Tetragonal Na4Ta2NbBiO12 from first principles

Na4Ta2NbBiO12 was modelled from K2TaNbO6 (P4mm; itself made from KNbO3 by substitution) by replacing K by Na, then relaxing it anew from a structure of space group P4/mmm, then replacing 50% of the Nb by Bi in an ordered pattern.

How was it computed?
VASP relaxed the cell in PBE, with PBE PAW potentials (O, Na_pv, Nb_sv, Ta_pv, Bi_d), a 520 eV cutoff, Gaussian smearing of 0.1 eV. That geometry also served for the hybrid HSE06@PBE (GPAW).

Computing times, on virtual CPUs of a shared server
Method | k-points | One run
PBE (VASP) | 5×5×5 | not given
HSE06@PBE (GPAW) | 3×3×3 | 11 min on 8 CPUs
One run is the wall time to compute the 20-atom cell from scratch, at fixed geometry with those k-points, plus any analysis of its bands, orbitals and charges, which differs between methods.

A machine-learned potential finds that this structure, once disturbed, distorts and gains at least 29 meV per atom. The HSE06@PBE k-mesh misses a band edge, which was reached by a step of 0.62 eV along the PBE bands. Spin-orbit coupling is left out of the properties listed below, though the crystal holds Bi.

Where are the atoms?
The crystal is tetragonal (I4/mmm). Its primitive cell in fractional coordinates:
a, b, c = 5.687, 5.687, 9.003 Å; α, β, γ = 108.41°, 108.41°, 90°
O 0.1211 0.1211 0.2423
O 0.6239 0.6239 0.2478
O 0.3789 0.3789 0.7577
O 0.8761 0.8761 0.7522
O 0.25 0.75 0
O 0.75 0.25 0
O 0.75 0.75 0
O 0.25 0.25 0
O 0.5082 0.9918 0.5
O 0.9918 0.5082 0.5
O 0.9918 0.9918 0.5
O 0.5082 0.5082 0.5
Na 0.1193 0.6193 0.2386
Na 0.6193 0.1193 0.2386
Na 0.3807 0.8807 0.7614
Na 0.8807 0.3807 0.7614
Bi 0.25 0.25 0.5
Nb 0.75 0.75 0.5
Ta 0.9976 0.9976 0.9953
Ta 0.5024 0.5024 0.0047

What does the calculation predict?
Property | PBE | HSE06@PBE
Band gap (eV) | 1.07 | 2.66
Formation energy (eV/atom) | −2.203 | n/a
Volume per atom (Å³) | 13.03 | n/a

In PBE the gap is indirect; the valence edge is mainly O p; the conduction edge is mainly O p and Bi s. In GPAW, PBE gives a band gap of 1.16 eV.

What is known of its stability?
At 0 K, the machine-learned potential MACE-MPA-0 finds it unstable, with imaginary vibration at the zone centre (down to 158i cm⁻¹).